Relaxed structures: Rb

The crystal structure of Rb was changed from I41/amd to bcc, P1 or hcp. The composition was held, and the atoms and the lattice relaxed within each structure's symmetry.

Rb (I41/amd), unstable to distortion according to a learned potential, relaxed in PBE (Quantum ESPRESSO):
{"group": "I4_1/amd", "origin": 2, "cell": {"a": 4.732, "c": 17.09}, "sites": [["Rb", "4a", 0, 0.25, 0.875]]}

Rb (I41/amd), unstable to distortion according to a learned potential, relaxed in r2SCAN+D4 (VASP):
{"group": "I4_1/amd", "origin": 2, "cell": {"a": 4.721, "c": 17.261}, "sites": [["Rb", "4a", 0, 0.25, 0.875]]}

Rb (P1), relaxed in PBE (Quantum ESPRESSO):
8
Lattice="8.2934 -0.5951 0.0179 -0.6537 8.2929 0.0736 -3.6589 -3.7617 10.6085" pbc="T T T"
Rb 2.066 -0.167 1.339
Rb 5.93 3.68 1.377
Rb 6.243 -0.432 4.012
Rb 1.837 3.993 4.036
Rb 2.139 -0.121 6.667
Rb -2.276 4.317 6.694
Rb -1.943 0.187 9.32
Rb 1.885 4.049 9.369

Rb (P63/mmc), relaxed in PBE (Quantum ESPRESSO):
{"group": "P6_3/mmc", "cell": {"a": 5.065, "c": 8.227}, "sites": [["Rb", "2c", "1/3", "2/3", 0.25]]}

Rb (P63/mmc), relaxed in r2SCAN+D4 (VASP):
{"group": "P6_3/mmc", "cell": {"a": 5.112, "c": 8.331}, "sites": [["Rb", "2c", "1/3", "2/3", 0.25]]}
